Monoclinic Cd5Mg3Te8 from first principles

This crystal was built from Cd5Hg3Te8 (Cm; itself made from CdTe by substitution) by replacing Hg by Mg.

How was it computed?
Structure relaxed by PBE in the program VASP. Relaxed separately: the machine-learned potential PET-OMAD-S.

Computing times, on virtual CPUs of a shared server
Method | k-points | One run
PBE (VASP) | 5×3×5 | 3.7 min on 4 CPUs
PET-OMAD-S | n/a | under 1 s on 1 CPU
One run is the wall time to compute the 16-atom cell from scratch, at fixed geometry with those k-points, plus any analysis of its bands, orbitals and charges, which differs between methods.

Spin-orbit coupling is left out of the properties listed below, though the crystal holds Te.

Where are the atoms?
The crystal is monoclinic (Cm). Its primitive cell in fractional coordinates:
a, b, c = 4.661, 8.041, 15.413 Å; α, β, γ = 94.87°, 98.7°, 90°
Cd 0.0006 0.0009 0.0012
Cd 0.4999 0.4997 0.9999
Cd 0.1254 0.3752 0.2508
Cd 0.7504 0.2471 0.5008
Cd 0.8738 0.6256 0.7476
Te 0.5942 0.5358 0.1884
Te 0.095 0.0279 0.19
Te 0.7182 0.9008 0.4363
Te 0.3422 0.786 0.6845
Te 0.9681 0.6566 0.9363
Te 0.2198 0.4095 0.4396
Te 0.8449 0.2767 0.6897
Te 0.4678 0.1554 0.9355
Mg 0.3749 0.1249 0.7499
Mg 0.6253 0.8765 0.2506
Mg 0.2495 0.7515 0.499

What is known of its stability?
At 0 K, PET-OMAD-S finds no imaginary vibration in a supercell of 64 atoms.

What does the calculation predict?
Property | Method and value
Band gap (eV) | PBE gives 1.12
Formation energy (eV/atom) | PBE gives −0.612, PET-OMAD-S gives −0.544
Volume per atom (Å³) | PBE gives 35.56, PET-OMAD-S gives 33.90
Bulk modulus (GPa) | PET-OMAD-S gives 38
Harmonic-mean electron mass (m_e) | PBE gives 0.104

In PBE the gap is direct; the valence edge is mainly Te p; the conduction edge is mainly Cd s and Te s.